Relaxed structures: Nb3CS2

Hydrostatic pressure was applied to Nb3CS2. The atoms and the lattice relaxed at each pressure.

Nb3CS2 (P-3m1), at 3 GPa, relaxed in PBEsol (VASP):
{"group": "P-3m1", "cell": {"a": 3.119, "c": 19.639}, "sites": [["C", "2d", "1/3", "2/3", 0.4336], ["Nb", "1a", 0, 0, 0], ["Nb", "1b", 0, 0, 0.5], ["Nb", "2d", "1/3", "2/3", 0.1844], ["Nb", "2d", "1/3", "2/3", 0.6266], ["S", "2c", 0, 0, 0.2725], ["S", "2d", "1/3", "2/3", 0.9091]]}

Nb3CS2 (P-3m1), at 6 GPa, relaxed in PBEsol (VASP):
{"group": "P-3m1", "cell": {"a": 3.103, "c": 19.568}, "sites": [["C", "2d", "1/3", "2/3", 0.4336], ["Nb", "1a", 0, 0, 0], ["Nb", "1b", 0, 0, 0.5], ["Nb", "2d", "1/3", "2/3", 0.1843], ["Nb", "2d", "1/3", "2/3", 0.6271], ["S", "2c", 0, 0, 0.2727], ["S", "2d", "1/3", "2/3", 0.9091]]}

Nb3CS2 (P-3m1), at 9 GPa, relaxed in PBEsol (VASP):
{"group": "P-3m1", "cell": {"a": 3.089, "c": 19.499}, "sites": [["C", "2d", "1/3", "2/3", 0.4336], ["Nb", "1a", 0, 0, 0], ["Nb", "1b", 0, 0, 0.5], ["Nb", "2d", "1/3", "2/3", 0.1842], ["Nb", "2d", "1/3", "2/3", 0.6276], ["S", "2c", 0, 0, 0.2727], ["S", "2d", "1/3", "2/3", 0.909]]}

Nb3CS2 (P-3m1), at 12 GPa, relaxed in PBEsol (VASP):
{"group": "P-3m1", "cell": {"a": 3.075, "c": 19.435}, "sites": [["C", "2d", "1/3", "2/3", 0.4335], ["Nb", "1a", 0, 0, 0], ["Nb", "1b", 0, 0, 0.5], ["Nb", "2d", "1/3", "2/3", 0.184], ["Nb", "2d", "1/3", "2/3", 0.628], ["S", "2c", 0, 0, 0.2728], ["S", "2d", "1/3", "2/3", 0.909]]}
